Relaxed structures: Rh3Pb2Se2

Hydrostatic pressure was applied to Rh3Pb2Se2. The atoms and the lattice relaxed at each pressure.

Rh3Pb2Se2 (R-3m), at 2 GPa, relaxed in PBEsol (VASP):
{"group": "R-3m", "cell": {"a": 5.686, "c": 14.298}, "sites": [["Pb", "3a", 0, 0, 0], ["Pb", "3b", 0, 0, 0.5], ["Rh", "9e", 0, 0.5, 0], ["Se", "6c", 0, 0, 0.2099]]}

Rh3Pb2Se2 (R-3m), at 4 GPa, relaxed in PBEsol (VASP):
{"group": "R-3m", "cell": {"a": 5.656, "c": 14.201}, "sites": [["Pb", "3a", 0, 0, 0], ["Pb", "3b", 0, 0, 0.5], ["Rh", "9e", 0, 0.5, 0], ["Se", "6c", 0, 0, 0.209]]}

Rh3Pb2Se2 (R-3m), at 8 GPa, relaxed in PBEsol (VASP):
{"group": "R-3m", "cell": {"a": 5.601, "c": 14.043}, "sites": [["Pb", "3a", 0, 0, 0], ["Pb", "3b", 0, 0, 0.5], ["Rh", "9e", 0, 0.5, 0], ["Se", "6c", 0, 0, 0.2074]]}

Rh3Pb2Se2 (R-3m), at 8 GPa, relaxed in PBE (CP2K):
{"group": "R-3m", "cell": {"a": 5.73, "c": 14.368}, "sites": [["Pb", "3a", 0, 0, 0], ["Pb", "3b", 0, 0, 0.5], ["Rh", "9e", 0, 0.5, 0], ["Se", "6c", 0, 0, 0.2086]]}
